Monoclinic Pt3AgCu4 from first principles

Pt3AgCu4 was modelled from Co3AgCu4 (P2/m; itself made from Cu by substitution) by replacing Co by Pt.

VASP relaxed the cell in PBEsol, with PBE PAW potentials (Cu, Ag, Pt), a 500 eV cutoff, Gaussian smearing of 0.1 eV. A copy was also relaxed with the machine-learned potential PET-OMat-S.

Computing times, on virtual CPUs of a shared Intel Xeon server
Method | k-points | One run
PBEsol (VASP) | 7×15×5 | 1.8 min on 4 CPUs
r2SCAN (VASP) | 7×15×5 | 3.1 min on 8 CPUs
PET-OMat-S | n/a | under 1 s on 1 CPU
One run is the wall time to compute the 8-atom cell from scratch, at fixed geometry with those k-points, plus any analysis of its bands, orbitals and charges, which differs between methods.

The density of states is a broadened average over interpolated bands, and can be 20% or more from the value at the Fermi level itself.

Property | PBEsol | PET-OMat-S
Formation energy (eV/atom) | −0.081 | −0.090
Volume per atom (Å³) | 13.50 | 14.07
Bulk modulus (GPa) | n/a | 168
Density of states at E_F (states/eV per atom) | 0.41 | n/a

It has no band gap in PBEsol.

At 0 K, PET-OMat-S finds no imaginary vibration in a supercell of 64 atoms.

The crystal is monoclinic (P2/m). Its primitive cell in extended XYZ format, in Å:
8
Lattice="5.409 0 0.0203 0 2.7243 0 0.0309 0 7.3306" pbc="T T T"
Pt 1.35 0 5.361
Pt 4.09 0 1.99
Pt 0 1.362 0
Cu 4.087 0 5.4
Cu 2.72 1.362 3.675
Cu 0.015 1.362 3.665
Cu 1.353 0 1.951
Ag 2.704 1.362 0.01